MoAl2SbO8 (Cmmm)

MoAl2SbO8 was modelled from MoIn2SbO8 (Cmmm) by replacing In by Al.

How was it computed?
VASP relaxed the cell in r2SCAN, with PBE PAW potentials (O, Al, Mo_sv, Sb), a 520 eV cutoff, Gaussian smearing of 0.1 eV. That geometry also served for the hybrid HSE06 (VASP). A copy was also relaxed with PBEsol (VASP).

Computing times, on virtual CPUs of a shared AMD EPYC server
Method | k-points | One run
r2SCAN (VASP) | 7×7×5 | not given
r2SCAN (GPAW) | 7×7×5 | 4.6 min on 8 CPUs
PBEsol (VASP) | 7×7×5 | not given
TASK (VASP) | 7×7×5 | not given
HSE06 (VASP) | 4×4×3 | not given
PBEsol+DMFT (w2dynamics) | 8×8×6 | not given
One run is the wall time to compute the 12-atom cell from scratch, at fixed geometry with those k-points, plus any analysis of its bands, orbitals and charges, which differs between methods. DMFT's k-points and times are for primitive cells, which can have fewer atoms, and one run covers its bands and all the iterations of its loop.

Spin-orbit coupling is left out of the properties listed below, though the crystal holds Sb. Bulk MoAl2SbO8 was computed with parallel spins. At its relaxed geometry under PBEsol, one antiparallel start ends about 40 meV per magnetic atom lower, so the moment, gap and stability given are not the ground state's.

Where are the atoms?
{"space_group": "Cmmm (No. 65)", "abc_angstrom": [6.287, 6.378, 6.054], "angles": [90, 90, 90], "sites": [["O", "4g", 0.1959, 0, 0], ["O", "4h", 0.1892, 0, 0.5], ["O", "8n", 0, 0.2971, 0.2489], ["Mo", "2b", 0, 0.5, 0], ["Al", "4k", 0, 0, 0.2523], ["Sb", "2c", 0, 0.5, 0.5]]}

What does the calculation predict?
Property | Method and value
Band gap (eV) | r2SCAN gives 1.10, HSE06 gives 2.48, PBEsol gives 0.04
Formation energy (eV/atom) | r2SCAN gives −2.495, PBEsol gives −2.323
Spin moment per atom (μB) | r2SCAN gives 0.08, HSE06 gives 0.08, PBEsol gives 0.08
Volume per atom (Å³) | r2SCAN gives 10.11, PBEsol gives 10.17
Harmonic-mean electron mass (m_e) | r2SCAN gives 1.771

In r2SCAN the valence edge is mainly Mo d; the conduction edge is mainly Mo d. Dynamical mean-field theory (PBEsol+DMFT in w2dynamics; U = 3.7 eV and J = 0.53 eV on Mo d; a static U of 8 eV on O p and 2 eV on Sb p) describes the paramagnet at 600 K. Such results depend on U and J, and a gap is typically 0.6 eV off. The paramagnet is an insulator, whose states are 77% Mo d just below the gap and 67% just above. It has a gap of about 0.5 eV and unscreened d moments of up to 0.9 μB.

What is known of its stability?
At 0 K, the machine-learned potential PET-OMat-S finds no imaginary vibration in a supercell of 48 atoms.